Relaxed structures: Ga6As5Sb

One point defect at a time was put into Ga6As5Sb: Ga vacancy (site 6 of 6); As interstitial; Cu interstitial. The perfect cell has 24 atoms. Its lattice was held, and the atoms relaxed.

Ga6As5Sb (P1), relaxed in PBEsol (VASP):
24
Lattice="0.0007 -4.0497 6.6663 -0.0007 -4.0497 -6.6663 10.506 2.0248 0.0011" pbc="T T T"
Sb 8.157 -2.023 -5.803
Ga 4.647 -4.051 -3.355
Ga 1.181 -2.025 -3.351
Ga 8.162 -2.026 -3.187
As 2.327 -4.05 -2.504
As 9.378 -4.051 -2.479
As 5.791 -2.026 -2.504
As 9.378 -0.001 -2.479
Ga 5.71 -6.074 -0.044
Ga 2.34 -4.049 -0.02
Ga 9.483 -4.048 -0.042
Ga 5.71 -2.025 -0.044
Ga 2.34 0.001 -0.02
Ga 9.483 0.002 -0.042
As 1.237 -6.074 0.838
As 4.622 -4.05 0.831
As 1.237 -2.024 0.838
As 4.622 0 0.831
Sb 8.157 -2.023 0.864
Ga 4.648 -4.051 3.312
Ga 1.182 -2.025 3.315
Ga 8.163 -2.026 3.479
As 2.328 -4.05 4.163
As 5.792 -2.026 4.162

A neutral Ga vacancy (site 6 of 6) in Ga6As5Sb (P1), 24-atom cell, relaxed in PBEsol (VASP):
23
Lattice="0.0007 -4.0497 6.6663 -0.0007 -4.0497 -6.6663 10.506 2.0248 0.0011" pbc="T T T"
Sb 8.213 -2.028 -5.305
Ga 4.692 -4.025 -3.321
Ga 1.1 -2 -3.324
As 9.246 -3.916 -2.597
As 5.958 -2.024 -2.643
As 9.24 -0.159 -2.599
As 2.315 -4.042 -2.537
Ga 5.713 -2.026 -0.181
Ga 2.337 -4.053 -0.056
Ga 9.438 -4.148 -0.135
Ga 9.442 0.087 -0.135
Ga 2.339 0.008 -0.02
Ga 5.807 -6.072 0.053
As 1.2 -6.064 0.831
As 4.647 -4.025 0.838
As 1.208 -2.028 0.83
Sb 8.151 -2.028 0.85
As 4.656 -0.021 0.839
Ga 4.695 -4.067 3.346
Ga 1.112 -2.035 3.337
Ga 8.232 -2.036 3.498
As 2.327 -4.048 4.161
As 5.839 -2.022 4.221

A neutral As interstitial in Ga6As5Sb (P1), 24-atom cell, relaxed in PBEsol (VASP):
25
Lattice="0.0007 -4.0497 6.6663 -0.0007 -4.0497 -6.6663 10.506 2.0248 0.0011" pbc="T T T"
Sb 8.215 -2.126 -5.847
Ga 4.755 -4.112 -3.429
Ga 1.229 -2.104 -3.38
Ga 8.141 -1.905 -3.25
As 2.462 -4.093 -2.6
As 5.774 -2.036 -2.559
As 9.385 0.111 -2.59
As 10.094 -3.041 -2.097
As 7.915 -4.172 -1.752
Ga 9.58 -0.042 -0.168
Ga 5.741 -6.143 -0.128
Ga 2.423 -4.118 -0.137
Ga 5.759 -2.087 -0.099
Ga 2.405 -0.073 -0.067
Ga 9.537 -4.006 0.276
As 1.312 -2.11 0.737
As 1.376 -6.136 0.826
As 4.682 -4.119 0.758
As 4.685 -0.062 0.775
Sb 8.173 -1.918 0.906
Ga 4.536 -4.153 3.218
Ga 1.283 -2.087 3.196
Ga 8.046 -2.006 3.48
As 2.279 -4.119 4.131
As 5.662 -2.188 4.081

A neutral Cu interstitial in Ga6As5Sb (P1), 24-atom cell, relaxed in PBEsol (VASP):
25
Lattice="0.0007 -4.0497 6.6663 -0.0007 -4.0497 -6.6663 10.506 2.0248 0.0011" pbc="T T T"
Sb 8.246 -2.209 -5.736
Ga 4.691 -4.136 -3.269
Ga 1.259 -2.097 -3.322
Ga 8.201 -2.134 -3.113
As 2.358 -4.141 -2.503
As 5.829 -2.109 -2.464
As 9.43 -0.084 -2.54
As 9.417 -4.132 -2.389
Ga 9.619 -0.083 -0.138
Ga 5.721 -6.228 -0.02
Ga 2.374 -4.131 -0.045
Cu 7.03 -4.127 0.024
Ga 5.701 -2.034 -0.014
Ga 2.36 -0.08 -0.005
Ga 9.554 -4.116 0.055
As 1.318 -6.145 0.88
As 4.649 -4.136 0.869
As 1.312 -2.116 0.864
Sb 8.227 -1.988 0.931
As 4.623 -0.073 0.913
Ga 1.205 -2.119 3.347
Ga 4.697 -4.132 3.354
Ga 8.206 -2.084 3.555
As 2.371 -4.124 4.19
As 5.835 -2.109 4.198
